Relaxed structures: Nb7Ru

In Nb7Ru, every Nb atom was replaced by Ti or Ta. Each began in the structure of Nb7Ru, and the atoms and the lattice relaxed within its symmetry.

Nb7Ru (I4/mmm), relaxed in PBEsol (our DFT code):
{"group": "I4/mmm", "cell": {"a": 4.561, "c": 12.983}, "sites": [["Nb", "2a", 0, 0, 0], ["Nb", "4e", 0, 0, 0.2477], ["Nb", "8g", 0, 0.5, 0.1226], ["Ru", "2b", 0, 0, 0.5]]}

Nb7Ru (I4/mmm), relaxed in vdW-DF-cx (VASP):
{"group": "I4/mmm", "cell": {"a": 4.565, "c": 12.997}, "sites": [["Nb", "2a", 0, 0, 0], ["Nb", "4e", 0, 0, 0.2477], ["Nb", "8g", 0, 0.5, 0.1227], ["Ru", "2b", 0, 0, 0.5]]}

Nb7Ru (I4/mmm), relaxed in r2SCAN-L (VASP):
{"group": "I4/mmm", "cell": {"a": 4.611, "c": 13.137}, "sites": [["Nb", "2a", 0, 0, 0], ["Nb", "4e", 0, 0, 0.2471], ["Nb", "8g", 0, 0.5, 0.1224], ["Ru", "2b", 0, 0, 0.5]]}

Nb7Ru (I4/mmm), relaxed in r2SCAN+SOC (our DFT code):
{"group": "I4/mmm", "cell": {"a": 4.6, "c": 13.098}, "sites": [["Nb", "2a", 0, 0, 0], ["Nb", "4e", 0, 0, 0.2471], ["Nb", "8g", 0, 0.5, 0.1223], ["Ru", "2b", 0, 0, 0.5]]}

Nb7Ru (I4/mmm), relaxed in HISS (our DFT code):
{"group": "I4/mmm", "cell": {"a": 4.567, "c": 13.127}, "sites": [["Nb", "2a", 0, 0, 0], ["Nb", "4e", 0, 0, 0.2455], ["Nb", "8g", 0, 0.5, 0.1209], ["Ru", "2b", 0, 0, 0.5]]}

Nb7Ru (I4/mmm), relaxed in HSE06 (our DFT code):
{"group": "I4/mmm", "cell": {"a": 4.575, "c": 13.069}, "sites": [["Nb", "2a", 0, 0, 0], ["Nb", "4e", 0, 0, 0.2461], ["Nb", "8g", 0, 0.5, 0.1219], ["Ru", "2b", 0, 0, 0.5]]}

Ti7Ru (I4/mmm), unstable to distortion according to a learned potential, relaxed in PBEsol (our DFT code):
{"group": "I4/mmm", "cell": {"a": 4.447, "c": 12.812}, "sites": [["Ru", "2b", 0, 0, 0.5], ["Ti", "2a", 0, 0, 0], ["Ti", "4e", 0, 0, 0.2438], ["Ti", "8g", 0, 0.5, 0.1144]]}

Ti7Ru (I4/mmm), unstable to distortion according to a learned potential, relaxed in r2SCAN-L (VASP):
{"group": "I4/mmm", "cell": {"a": 4.505, "c": 12.937}, "sites": [["Ru", "2b", 0, 0, 0.5], ["Ti", "2a", 0, 0, 0], ["Ti", "4e", 0, 0, 0.2434], ["Ti", "8g", 0, 0.5, 0.1142]]}

Ti7Ru (I4/mmm), unstable to distortion according to a learned potential, relaxed in r2SCAN+SOC (our DFT code):
{"group": "I4/mmm", "cell": {"a": 4.496, "c": 12.945}, "sites": [["Ru", "2b", 0, 0, 0.5], ["Ti", "2a", 0, 0, 0], ["Ti", "4e", 0, 0, 0.2433], ["Ti", "8g", 0, 0.5, 0.1134]]}

Ti7Ru (I4/mmm), unstable to distortion according to a learned potential, relaxed in HISS (our DFT code):
{"group": "I4/mmm", "cell": {"a": 4.479, "c": 13.019}, "sites": [["Ru", "2b", 0, 0, 0.5], ["Ti", "2a", 0, 0, 0], ["Ti", "4e", 0, 0, 0.2433], ["Ti", "8g", 0, 0.5, 0.1105]]}

Ti7Ru (I4/mmm), unstable to distortion according to a learned potential, relaxed in HSE06 (our DFT code):
{"group": "I4/mmm", "cell": {"a": 4.487, "c": 12.952}, "sites": [["Ru", "2b", 0, 0, 0.5], ["Ti", "2a", 0, 0, 0], ["Ti", "4e", 0, 0, 0.2425], ["Ti", "8g", 0, 0.5, 0.1116]]}

Ta7Ru (I4/mmm), relaxed in PBEsol (our DFT code):
{"group": "I4/mmm", "cell": {"a": 4.575, "c": 12.983}, "sites": [["Ru", "2b", 0, 0, 0.5], ["Ta", "2a", 0, 0, 0], ["Ta", "4e", 0, 0, 0.2466], ["Ta", "8g", 0, 0.5, 0.1223]]}

Ta7Ru (I4/mmm), relaxed in vdW-DF-cx (VASP):
{"group": "I4/mmm", "cell": {"a": 4.585, "c": 13.005}, "sites": [["Ru", "2b", 0, 0, 0.5], ["Ta", "2a", 0, 0, 0], ["Ta", "4e", 0, 0, 0.2467], ["Ta", "8g", 0, 0.5, 0.1223]]}

Ta7Ru (I4/mmm), relaxed in r2SCAN-L (VASP):
{"group": "I4/mmm", "cell": {"a": 4.625, "c": 13.118}, "sites": [["Ru", "2b", 0, 0, 0.5], ["Ta", "2a", 0, 0, 0], ["Ta", "4e", 0, 0, 0.246], ["Ta", "8g", 0, 0.5, 0.122]]}

Ta7Ru (I4/mmm), relaxed in r2SCAN+SOC (our DFT code):
{"group": "I4/mmm", "cell": {"a": 4.604, "c": 13.072}, "sites": [["Ru", "2b", 0, 0, 0.5], ["Ta", "2a", 0, 0, 0], ["Ta", "4e", 0, 0, 0.2459], ["Ta", "8g", 0, 0.5, 0.1218]]}

Ta7Ru (I4/mmm), relaxed in HISS (our DFT code):
{"group": "I4/mmm", "cell": {"a": 4.595, "c": 13.118}, "sites": [["Ru", "2b", 0, 0, 0.5], ["Ta", "2a", 0, 0, 0], ["Ta", "4e", 0, 0, 0.2448], ["Ta", "8g", 0, 0.5, 0.1202]]}

Ta7Ru (I4/mmm), relaxed in HSE06 (our DFT code):
{"group": "I4/mmm", "cell": {"a": 4.596, "c": 13.122}, "sites": [["Ru", "2b", 0, 0, 0.5], ["Ta", "2a", 0, 0, 0], ["Ta", "4e", 0, 0, 0.2453], ["Ta", "8g", 0, 0.5, 0.1209]]}
